Relaxed structures: In2Al2As3Sb

In In2Al2As3Sb, one Sb atom in 4 was replaced by Ge, Se or Bi. All runs used one cell of 32 atoms, in which the atoms and the lattice relaxed.

In2Al2As3Sb (P3m1), relaxed in r2SCAN+rVV10:
{"group": "P3m1", "cell": {"a": 4.228, "c": 13.922}, "sites": [["Al", "1a", 0, 0, 0.2678], ["Al", "1c", "2/3", "1/3", 0.4978], ["As", "1a", 0, 0, 0.4453], ["As", "1a", 0, 0, 0.9298], ["As", "1c", "2/3", "1/3", 0.674], ["In", "1a", 0, 0, 0.7411], ["In", "1c", "2/3", "1/3", 0.9966], ["Sb", "1c", "2/3", "1/3", 0.1987]]}

Ge substituting for Sb in In2Al2As3Sb (P3m1), 1 in 4, relaxed in r2SCAN:
{"group": "P3m1", "cell": {"a": 8.422, "c": 13.971}, "sites": [["Al", "1a", 0, 0, 0.5024], ["Al", "1c", "2/3", "1/3", 0.7327], ["Al", "3d", 0.0007, 0.5004, 0.503], ["Al", "3d", 0.1579, 0.3157, 0.7337], ["As", "1a", 0, 0, 0.327], ["As", "1c", "2/3", "1/3", 0.0709], ["As", "1c", "2/3", "1/3", 0.5559], ["As", "3d", 0.0009, 0.5004, 0.3269], ["As", "3d", 0.1633, 0.3265, 0.0693], ["As", "3d", 0.1664, 0.3328, 0.5567], ["Ge", "1a", 0, 0, 0.7991], ["In", "1a", 0, 0, 0.9865], ["In", "1c", "2/3", "1/3", 0.2593], ["In", "3d", 0.0021, 0.501, 0.0043], ["In", "3d", 0.1662, 0.3324, 0.2576], ["Sb", "3d", 0.0031, 0.5015, 0.8025]]}

Ge substituting for Sb in In2Al2As3Sb (P3m1), 1 in 4, relaxed in PBEsol:
{"group": "P3m1", "cell": {"a": 8.399, "c": 13.917}, "sites": [["Al", "1a", 0, 0, 0.5028], ["Al", "1c", "2/3", "1/3", 0.7334], ["Al", "3d", 0.0006, 0.5003, 0.5034], ["Al", "3d", 0.1576, 0.3152, 0.7339], ["As", "1a", 0, 0, 0.3267], ["As", "1c", "2/3", "1/3", 0.0704], ["As", "1c", "2/3", "1/3", 0.5559], ["As", "3d", 0.0008, 0.5004, 0.3266], ["As", "3d", 0.1631, 0.3263, 0.0692], ["As", "3d", 0.1664, 0.3329, 0.5565], ["Ge", "1a", 0, 0, 0.7997], ["In", "1a", 0, 0, 0.9868], ["In", "1c", "2/3", "1/3", 0.2589], ["In", "3d", 0.0023, 0.5011, 0.0041], ["In", "3d", 0.1662, 0.3324, 0.2575], ["Sb", "3d", 0.0039, 0.5019, 0.8026]]}

Ge substituting for Sb in In2Al2As3Sb (P3m1), 1 in 4, relaxed in r2SCAN+rVV10:
{"group": "P3m1", "cell": {"a": 8.389, "c": 13.93}, "sites": [["Al", "1a", 0, 0, 0.5025], ["Al", "1c", "2/3", "1/3", 0.7328], ["Al", "3d", 0.0007, 0.5004, 0.503], ["Al", "3d", 0.1578, 0.3157, 0.7337], ["As", "1a", 0, 0, 0.3271], ["As", "1c", "2/3", "1/3", 0.0709], ["As", "1c", "2/3", "1/3", 0.5559], ["As", "3d", 0.0008, 0.5004, 0.3269], ["As", "3d", 0.1631, 0.3262, 0.0694], ["As", "3d", 0.1664, 0.3329, 0.5566], ["Ge", "1a", 0, 0, 0.7992], ["In", "1a", 0, 0, 0.9863], ["In", "1c", "2/3", "1/3", 0.259], ["In", "3d", 0.0022, 0.5011, 0.0044], ["In", "3d", 0.1662, 0.3323, 0.2574], ["Sb", "3d", 0.0033, 0.5017, 0.8028]]}

Ge substituting for Sb in In2Al2As3Sb (P3m1), 1 in 4, relaxed in HSE06:
{"group": "P3m1", "cell": {"a": 8.423, "c": 13.974}, "sites": [["Al", "1a", 0, 0, 0.5021], ["Al", "1c", "2/3", "1/3", 0.7326], ["Al", "3d", 0.0006, 0.5003, 0.5029], ["Al", "3d", 0.158, 0.316, 0.7332], ["As", "1a", 0, 0, 0.3265], ["As", "1c", "2/3", "1/3", 0.0706], ["As", "1c", "2/3", "1/3", 0.5558], ["As", "3d", 0.0007, 0.5004, 0.3265], ["As", "3d", 0.1636, 0.3272, 0.0694], ["As", "3d", 0.1664, 0.3328, 0.5563], ["Ge", "1a", 0, 0, 0.8006], ["In", "1a", 0, 0, 0.9884], ["In", "1c", "2/3", "1/3", 0.2592], ["In", "3d", 0.002, 0.501, 0.0046], ["In", "3d", 0.1662, 0.3325, 0.2579], ["Sb", "3d", 0.0032, 0.5016, 0.8026]]}

Se substituting for Sb in In2Al2As3Sb (P3m1), 1 in 4, relaxed in r2SCAN:
{"group": "P3m1", "cell": {"a": 8.462, "c": 13.986}, "sites": [["Al", "1a", 0, 0, 0.5013], ["Al", "1c", "2/3", "1/3", 0.7308], ["Al", "3d", 0.1643, 0.3286, 0.7308], ["Al", "3d", 0.5002, 0.0003, 0.5035], ["As", "1a", 0, 0, 0.3256], ["As", "1c", "2/3", "1/3", 0.072], ["As", "1c", "2/3", "1/3", 0.555], ["As", "3d", 0.0002, 0.5001, 0.328], ["As", "3d", 0.166, 0.332, 0.5552], ["As", "3d", 0.1672, 0.3344, 0.0694], ["In", "1a", 0, 0, 0.0039], ["In", "1c", "2/3", "1/3", 0.2614], ["In", "3d", 0.1671, 0.3342, 0.2595], ["In", "3d", 0.5007, 0.0013, 0.0038], ["Sb", "3d", 0.5004, 0.0008, 0.8013], ["Se", "1a", 0, 0, 0.7912]]}

Se substituting for Sb in In2Al2As3Sb (P3m1), 1 in 4, relaxed in PBEsol:
{"group": "P3m1", "cell": {"a": 8.457, "c": 13.874}, "sites": [["Al", "1a", 0, 0, 0.5017], ["Al", "1c", "2/3", "1/3", 0.7298], ["Al", "3d", 0.0003, 0.5001, 0.5044], ["Al", "3d", 0.1639, 0.3277, 0.7319], ["As", "1a", 0, 0, 0.3246], ["As", "1c", "2/3", "1/3", 0.0729], ["As", "1c", "2/3", "1/3", 0.553], ["As", "3d", 0.0014, 0.5007, 0.3271], ["As", "3d", 0.1656, 0.3312, 0.5549], ["As", "3d", 0.1678, 0.3355, 0.068], ["In", "1a", 0, 0, 0.0058], ["In", "1c", "2/3", "1/3", 0.2632], ["In", "3d", 0.1668, 0.3337, 0.259], ["In", "3d", 0.5016, 0.0032, 0.0036], ["Sb", "3d", 0.5007, 0.0014, 0.801], ["Se", "1a", 0, 0, 0.7954]]}

Se substituting for Sb in In2Al2As3Sb (P3m1), 1 in 4, relaxed in r2SCAN+rVV10:
{"group": "P3m1", "cell": {"a": 8.429, "c": 13.934}, "sites": [["Al", "1a", 0, 0, 0.5015], ["Al", "1c", "2/3", "1/3", 0.7306], ["Al", "3d", 0.1643, 0.3286, 0.7311], ["Al", "3d", 0.5, 0.0001, 0.5036], ["As", "1a", 0, 0, 0.3256], ["As", "1c", "2/3", "1/3", 0.0723], ["As", "1c", "2/3", "1/3", 0.5547], ["As", "3d", 0.0005, 0.5002, 0.3278], ["As", "3d", 0.166, 0.3319, 0.5553], ["As", "3d", 0.167, 0.334, 0.0692], ["In", "1a", 0, 0, 0.0028], ["In", "1c", "2/3", "1/3", 0.2615], ["In", "3d", 0.167, 0.334, 0.2591], ["In", "3d", 0.5008, 0.0015, 0.0039], ["Sb", "3d", 0.5005, 0.0009, 0.8017], ["Se", "1a", 0, 0, 0.792]]}

Se substituting for Sb in In2Al2As3Sb (P3m1), 1 in 4, relaxed in HSE06:
{"group": "P3m1", "cell": {"a": 8.458, "c": 14.001}, "sites": [["Al", "1a", 0, 0, 0.5009], ["Al", "1c", "2/3", "1/3", 0.7317], ["Al", "3d", 0.1642, 0.3284, 0.7308], ["Al", "3d", 0.5003, 0.0005, 0.5036], ["As", "1a", 0, 0, 0.3249], ["As", "1c", "2/3", "1/3", 0.0713], ["As", "1c", "2/3", "1/3", 0.5557], ["As", "3d", 0.1661, 0.3322, 0.5551], ["As", "3d", 0.1672, 0.3345, 0.0698], ["As", "3d", 0.5001, 0.0002, 0.3277], ["In", "1a", 0, 0, 0.0033], ["In", "1c", "2/3", "1/3", 0.2607], ["In", "3d", 0.1675, 0.3351, 0.2595], ["In", "3d", 0.5003, 0.0006, 0.004], ["Sb", "3d", 0.5002, 0.0004, 0.8016], ["Se", "1a", 0, 0, 0.7912]]}

Bi substituting for Sb in In2Al2As3Sb (P3m1), 1 in 4, relaxed in r2SCAN:
{"group": "P3m1", "cell": {"a": 8.504, "c": 13.992}, "sites": [["Al", "1a", 0, 0, 0.5022], ["Al", "1c", "2/3", "1/3", 0.7321], ["Al", "3d", 0.1689, 0.3377, 0.7309], ["Al", "3d", 0.5001, 0.0003, 0.5018], ["As", "1a", 0, 0, 0.326], ["As", "1c", "2/3", "1/3", 0.0694], ["As", "1c", "2/3", "1/3", 0.5549], ["As", "3d", 0.167, 0.334, 0.5539], ["As", "3d", 0.1675, 0.3349, 0.0711], ["As", "3d", 0.5004, 0.0008, 0.326], ["Bi", "1a", 0, 0, 0.8023], ["In", "1a", 0, 0, 0.0079], ["In", "1c", "2/3", "1/3", 0.2583], ["In", "3d", 0.0003, 0.5001, 0.0032], ["In", "3d", 0.167, 0.334, 0.2598], ["Sb", "3d", 0.5001, 0.0001, 0.8009]]}

Bi substituting for Sb in In2Al2As3Sb (P3m1), 1 in 4, relaxed in PBEsol:
{"group": "P3m1", "cell": {"a": 8.485, "c": 13.948}, "sites": [["Al", "1a", 0, 0, 0.5026], ["Al", "1c", "2/3", "1/3", 0.7319], ["Al", "3d", 0.169, 0.338, 0.7305], ["Al", "3d", 0.5002, 0.0004, 0.5022], ["As", "1a", 0, 0, 0.3258], ["As", "1c", "2/3", "1/3", 0.0692], ["As", "1c", "2/3", "1/3", 0.5545], ["As", "3d", 0.167, 0.334, 0.5533], ["As", "3d", 0.1676, 0.3351, 0.0711], ["As", "3d", 0.5005, 0.001, 0.3257], ["Bi", "1a", 0, 0, 0.803], ["In", "1a", 0, 0, 0.0087], ["In", "1c", "2/3", "1/3", 0.2581], ["In", "3d", 0.0003, 0.5001, 0.0035], ["In", "3d", 0.167, 0.3341, 0.2599], ["Sb", "3d", 0.5001, 0.0002, 0.8013]]}

Bi substituting for Sb in In2Al2As3Sb (P3m1), 1 in 4, relaxed in r2SCAN+rVV10:
{"group": "P3m1", "cell": {"a": 8.47, "c": 13.947}, "sites": [["Al", "1a", 0, 0, 0.5022], ["Al", "1c", "2/3", "1/3", 0.7321], ["Al", "3d", 0.1688, 0.3377, 0.7309], ["Al", "3d", 0.5002, 0.0003, 0.5018], ["As", "1a", 0, 0, 0.3259], ["As", "1c", "2/3", "1/3", 0.0694], ["As", "1c", "2/3", "1/3", 0.5548], ["As", "3d", 0.167, 0.334, 0.5538], ["As", "3d", 0.1675, 0.335, 0.0712], ["As", "3d", 0.5004, 0.0009, 0.3259], ["Bi", "1a", 0, 0, 0.8028], ["In", "1a", 0, 0, 0.0081], ["In", "1c", "2/3", "1/3", 0.258], ["In", "3d", 0.0003, 0.5001, 0.0032], ["In", "3d", 0.167, 0.334, 0.2596], ["Sb", "3d", 0.5, 0.0001, 0.8012]]}

Bi substituting for Sb in In2Al2As3Sb (P3m1), 1 in 4, relaxed in HSE06:
{"group": "P3m1", "cell": {"a": 8.503, "c": 13.983}, "sites": [["Al", "1a", 0, 0, 0.5024], ["Al", "1c", "2/3", "1/3", 0.7323], ["Al", "3d", 0.1688, 0.3377, 0.7312], ["Al", "3d", 0.5001, 0.0003, 0.5019], ["As", "1a", 0, 0, 0.3258], ["As", "1c", "2/3", "1/3", 0.0693], ["As", "1c", "2/3", "1/3", 0.5549], ["As", "3d", 0.167, 0.334, 0.554], ["As", "3d", 0.1674, 0.3348, 0.0709], ["As", "3d", 0.5004, 0.0008, 0.3257], ["Bi", "1a", 0, 0, 0.8022], ["In", "1a", 0, 0, 0.0078], ["In", "1c", "2/3", "1/3", 0.2584], ["In", "3d", 0.0003, 0.5001, 0.0033], ["In", "3d", 0.167, 0.334, 0.2598], ["Sb", "3d", 0.5001, 0.0001, 0.8009]]}
